Computed properties of BiAsSeTe2 (R3m)

BiAsSeTe2 was modelled from BiSbSeTe2 (R3m; itself made from Bi2Te3 by substitution) by replacing Sb by As.

Structure relaxed by PBE+D3(BJ) in the program VASP. Also run on that structure: G0W0@PBEsol (VASP). Relaxed separately: the machine-learned potential PET-OMat-S+D3(BJ) and r2SCAN+D3(BJ) (VASP).

Computing times, on virtual CPUs of a shared server
Method | k-points | One run
PBE+D3(BJ) (VASP) | 7×7×7 | 70 s on 1 CPU
r2SCAN+D3(BJ) (VASP) | 7×7×7 | 3 min on 1 CPU
HSE06 (VASP) | 4×4×4 | 5.4 min on 2 CPUs
G0W0@PBEsol (VASP) | 3×3×3 | 6.9 min on 8 CPUs
PET-OMat-S+D3(BJ) | n/a | under 1 s on 1 CPU
One run is the wall time to compute the 5-atom cell from scratch, at fixed geometry with those k-points, plus any analysis of its bands, orbitals and charges, which differs between methods.

The G0W0@PBEsol gap is rough, as its k-mesh is coarse. Spin-orbit coupling is left out of the properties listed below, though the crystal holds Bi and Te.

data_BiAsSeTe2
_symmetry_space_group_name_H-M 'R3m'
_symmetry_Int_Tables_number 160
_cell_length_a 4.125
_cell_length_b 4.125
_cell_length_c 28.89
_cell_angle_alpha 90
_cell_angle_beta 90
_cell_angle_gamma 120
loop_
_atom_site_label
_atom_site_fract_x
_atom_site_fract_y
_atom_site_fract_z
Se1 0 0 0.9938
As1 0 0 0.6047
Te1 0 0 0.7908
Te2 0 0 0.2183
Bi1 0 0 0.3924

Bi has 3 Se at 3.04 and 3 Te at 3.03 Å.

Property | Method and value
Band gap (eV) | G0W0@PBEsol gives 0.00, r2SCAN+D3(BJ) gives 0.43
Formation energy (eV/atom) | PBE+D3(BJ) gives −0.164, PET-OMat-S+D3(BJ) gives −0.164, r2SCAN+D3(BJ) gives −0.170
Volume per atom (Å³) | PBE+D3(BJ) gives 28.38, PET-OMat-S+D3(BJ) gives 28.58, r2SCAN+D3(BJ) gives 29.45
Bulk modulus (GPa) | PBE+D3(BJ) gives 42, PET-OMat-S+D3(BJ) gives 38
Harmonic-mean electron mass (m_e) | r2SCAN+D3(BJ) gives 0.131
Harmonic-mean hole mass (m_e) | r2SCAN+D3(BJ) gives 0.26

At 0 K, PBE+D3(BJ) finds no imaginary vibration at the zone centre.